Relaxed structures: MgCd2HgTe4

The amount of Cu in MgCd2HgTe4 was varied, by putting it in place of one Cd atom (site 2 of 2) in cells of 32 and 16 atoms. In each cell the atoms and the lattice relaxed.

MgCd2HgTe4 (Cm), relaxed in PBEsol (Quantum ESPRESSO):
{"group": "Cm", "cell": {"a": 16.998, "b": 4.595, "c": 7.92, "beta": 117.75}, "sites": [["Cd", "2a", 0.001, 0, 0.3347], ["Cd", "2a", 0.4999, 0, 0.8307], ["Hg", "2a", 0.2504, 0, 0.918], ["Mg", "2a", 0.2497, 0.5, 0.4182], ["Te", "2a", 0.187, 0.5, 0.0235], ["Te", "2a", 0.1883, 0, 0.5185], ["Te", "2a", 0.4355, 0.5, 0.6017], ["Te", "2a", 0.4383, 0, 0.1048]]}

Cu substituting for Cd (site 2 of 2) in MgCd2HgTe4 (Cm), 12.5% Cu, relaxed in PBEsol (Quantum ESPRESSO):
32
Lattice="3.6698 -4.5422 -6.9396 3.6698 4.5422 -6.9396 13.2769 -4.5422 6.9941" pbc="T T T"
Te 10.462 0 -9.217
Te 5.758 0 -8.822
Te 14.115 -2.112 -8.737
Mg 8.233 0 -7.525
Te 16.866 -4.542 -5.942
Te 8.447 -2.258 -5.912
Te 8.447 2.258 -5.912
Te 12.365 0 -5.537
Te 12.354 -4.542 -5.33
Te 3.911 -2.284 -5.338
Te 3.911 2.284 -5.338
Cd 19.334 -4.542 -4.616
Cd 10.926 -2.234 -4.566
Cd 2.453 0 -4.619
Hg 14.825 -4.542 -3.99
Hg 6.379 -2.351 -3.975
Hg 6.379 2.351 -3.975
Te 15.045 -6.844 -2.391
Te 15.045 -2.241 -2.391
Te 6.622 0 -2.416
Te 10.445 -2.43 -1.797
Te 2.113 0 -1.844
Cu 9.1 -4.542 -1.152
Cd 9.154 0 -1.176
Cd 17.554 -6.818 -1.127
Cd 17.554 -2.266 -1.127
Mg 12.94 -6.792 -0.558
Mg 12.94 -2.292 -0.558
Mg 4.581 0 -0.529
Te 13.265 -4.542 1.036
Cd 7.256 -2.308 2.374
Hg 11.087 -4.542 2.841

Cu substituting for Cd (site 2 of 2) in MgCd2HgTe4 (Cm), 25% Cu, relaxed in PBEsol (Quantum ESPRESSO):
16
Lattice="-4.7803 2.2407 -6.8987 -8.4369 -2.2605 -0.0305 -3.6472 4.5061 6.8763" pbc="T T T"
Cd -6.004 2.267 -4.586
Hg -10.607 2.163 -4.069
Te -10.125 0.017 -2.319
Te -6.448 2.085 -1.829
Cu -7.817 0 -1.196
Cd -7.765 4.486 -1.218
Mg -3.938 2.245 -0.628
Mg -12.412 4.511 -0.632
Te -12.119 2.244 0.934
Te -3.685 0.004 0.979
Te -8.198 -0.019 1.348
Te -8.176 4.5 1.565
Cd -9.644 2.212 2.278
Hg -5.714 4.568 2.925
Te -5.523 2.218 4.458
Te -10.132 2.399 5.031
